Relaxed structures: KNbO3

In KNbO3, a fraction x of the Nb atoms was replaced by Ta. Every composition used one cell of 10 atoms with 2 of these sites, and the atoms and the lattice relaxed.

KNbO3 (Amm2), relaxed in optB88-vdW (SIESTA):
{"group": "Amm2", "cell": {"a": 3.997, "b": 5.721, "c": 5.738}, "sites": [["K", "2a", 0, 0, 0.0029], ["Nb", "2b", 0.5, 0, 0.5154], ["O", "2a", 0, 0, 0.4847], ["O", "4e", 0.5, 0.2487, 0.737]]}

K2TaNbO6 (Imm2), relaxed in HSE06 (VASP):
{"group": "Imm2", "cell": {"a": 5.674, "b": 7.935, "c": 5.689}, "sites": [["K", "4d", 0, 0.25, 0.9975], ["Nb", "2a", 0, 0, 0.4854], ["O", "4c", 0.2471, 0, 0.2634], ["O", "4c", 0.2477, 0.5, 0.2628], ["O", "4d", 0, 0.2496, 0.5134], ["Ta", "2b", 0, 0.5, 0.4864]]}

K2TaNbO6 (Imm2), relaxed in PBEsol (VASP):
{"group": "Imm2", "cell": {"a": 5.653, "b": 7.962, "c": 5.658}, "sites": [["K", "4d", 0, 0.25, 0], ["Nb", "2a", 0, 0, 0.4924], ["O", "4c", 0.2495, 0, 0.2601], ["O", "4c", 0.2498, 0.5, 0.2597], ["O", "4d", 0, 0.2498, 0.5106], ["Ta", "2b", 0, 0.5, 0.493]]}

K2TaNbO6 (Imm2), relaxed in optB88-vdW (SIESTA):
{"group": "Imm2", "cell": {"a": 5.695, "b": 8.008, "c": 5.704}, "sites": [["K", "4d", 0, 0.25, 0.9995], ["Nb", "2a", 0, 0, 0.4904], ["O", "4c", 0.2492, 0.5, 0.261], ["O", "4c", 0.2499, 0, 0.2603], ["O", "4d", 0, 0.2503, 0.5116], ["Ta", "2b", 0, 0.5, 0.4906]]}

KTaO3 (Amm2), relaxed in HSE06 (VASP):
{"group": "Amm2", "cell": {"a": 3.988, "b": 5.64, "c": 5.64}, "sites": [["K", "2a", 0, 0, 0.0045], ["O", "2a", 0, 0, 0.5047], ["O", "4e", 0.5, 0.25, 0.2547], ["Ta", "2b", 0.5, 0, 0.5044]]}

KTaO3 (Amm2), relaxed in PBEsol (VASP):
{"group": "Amm2", "cell": {"a": 3.99, "b": 5.643, "c": 5.643}, "sites": [["K", "2a", 0, 0, 0.0045], ["O", "2a", 0, 0, 0.5047], ["O", "4e", 0.5, 0.25, 0.7548], ["Ta", "2b", 0.5, 0, 0.5043]]}
